Relaxed structures: Fe2AlGe

In Fe2AlGe, every Al atom was replaced by In, Sn or Ta. Each began in the structure of Fe2AlGe, and the atoms and the lattice relaxed within its symmetry.

Fe2AlGe (Fm-3m), spin-polarized, relaxed in LDA (GPAW):
{"group": "Fm-3m", "cell": {"a": 5.612}, "sites": [["Al", "4a", 0, 0, 0], ["Fe", "8c", 0.25, 0.25, 0.25], ["Ge", "4b", 0, 0, 0.5]]}

Fe2AlGe (Fm-3m), spin-polarized, relaxed in mBEEF (VASP):
{"group": "Fm-3m", "cell": {"a": 5.627}, "sites": [["Al", "4a", 0, 0, 0], ["Fe", "8c", 0.25, 0.25, 0.25], ["Ge", "4b", 0, 0, 0.5]]}

Fe2AlGe (Fm-3m), spin-polarized, relaxed in r2SCAN (GPAW):
{"group": "Fm-3m", "cell": {"a": 5.681}, "sites": [["Al", "4a", 0, 0, 0], ["Fe", "8c", 0.25, 0.25, 0.25], ["Ge", "4b", 0, 0, 0.5]]}

Fe2InGe (Fm-3m), spin-polarized, not the ground state, unstable to distortion according to a learned potential, relaxed in LDA (GPAW) (doubtful):
{"group": "Fm-3m", "cell": {"a": 5.874}, "sites": [["Fe", "8c", 0.25, 0.25, 0.25], ["Ge", "4b", 0, 0, 0.5], ["In", "4a", 0, 0, 0]]}

Fe2InGe (Fm-3m), spin-polarized, not the ground state, unstable to distortion according to a learned potential, relaxed in mBEEF (VASP) (doubtful):
{"group": "Fm-3m", "cell": {"a": 6.116}, "sites": [["Fe", "8c", 0.25, 0.25, 0.25], ["Ge", "4b", 0, 0, 0.5], ["In", "4a", 0, 0, 0]]}

Fe2InGe (Fm-3m), spin-polarized, not the ground state, unstable to distortion according to a learned potential, relaxed in r2SCAN (GPAW) (doubtful):
{"group": "Fm-3m", "cell": {"a": 6.164}, "sites": [["Fe", "8c", 0.25, 0.25, 0.25], ["Ge", "4b", 0, 0, 0.5], ["In", "4a", 0, 0, 0]]}

Fe2SnGe (Fm-3m), relaxed in mBEEF (VASP):
{"group": "Fm-3m", "cell": {"a": 5.948}, "sites": [["Fe", "8c", 0.25, 0.25, 0.25], ["Ge", "4b", 0, 0, 0.5], ["Sn", "4a", 0, 0, 0]]}

Fe2SnGe (Fm-3m), relaxed in r2SCAN (GPAW):
{"group": "Fm-3m", "cell": {"a": 5.985}, "sites": [["Fe", "8c", 0.25, 0.25, 0.25], ["Ge", "4b", 0, 0, 0.5], ["Sn", "4a", 0, 0, 0]]}

Fe2TaGe (Fm-3m), spin-polarized, relaxed in PBEsol (VASP):
{"group": "Fm-3m", "cell": {"a": 5.854}, "sites": [["Fe", "8c", 0.25, 0.25, 0.25], ["Ge", "4b", 0, 0, 0.5], ["Ta", "4a", 0, 0, 0]]}

Fe2TaGe (Fm-3m), spin-polarized, relaxed in mBEEF (VASP):
{"group": "Fm-3m", "cell": {"a": 5.848}, "sites": [["Fe", "8c", 0.25, 0.25, 0.25], ["Ge", "4b", 0, 0, 0.5], ["Ta", "4a", 0, 0, 0]]}

Fe2TaGe (Fm-3m), spin-polarized, relaxed in r2SCAN (GPAW):
{"group": "Fm-3m", "cell": {"a": 5.894}, "sites": [["Fe", "8c", 0.25, 0.25, 0.25], ["Ge", "4b", 0, 0, 0.5], ["Ta", "4a", 0, 0, 0]]}

Fe2SnGe (Fm-3m), held on the lattice of Fe2AlGe, spin-polarized, relaxed in PBEsol (VASP):
{"group": "Fm-3m", "cell": {"a": 5.659}, "sites": [["Fe", "8c", 0.25, 0.25, 0.25], ["Ge", "4b", 0, 0, 0.5], ["Sn", "4a", 0, 0, 0]]}

Fe2SnGe (Fm-3m), held on the lattice of Fe2AlGe, spin-polarized, relaxed in LDA (GPAW):
{"group": "Fm-3m", "cell": {"a": 5.612}, "sites": [["Fe", "8c", 0.25, 0.25, 0.25], ["Ge", "4b", 0, 0, 0.5], ["Sn", "4a", 0, 0, 0]]}

Fe2SnGe (Fm-3m), held on the lattice of Fe2AlGe, spin-polarized, relaxed in mBEEF (VASP):
{"group": "Fm-3m", "cell": {"a": 5.627}, "sites": [["Fe", "8c", 0.25, 0.25, 0.25], ["Ge", "4b", 0, 0, 0.5], ["Sn", "4a", 0, 0, 0]]}

Fe2SnGe (Fm-3m), held on the lattice of Fe2AlGe, spin-polarized, relaxed in r2SCAN (GPAW):
{"group": "Fm-3m", "cell": {"a": 5.681}, "sites": [["Fe", "8c", 0.25, 0.25, 0.25], ["Ge", "4b", 0, 0, 0.5], ["Sn", "4a", 0, 0, 0]]}
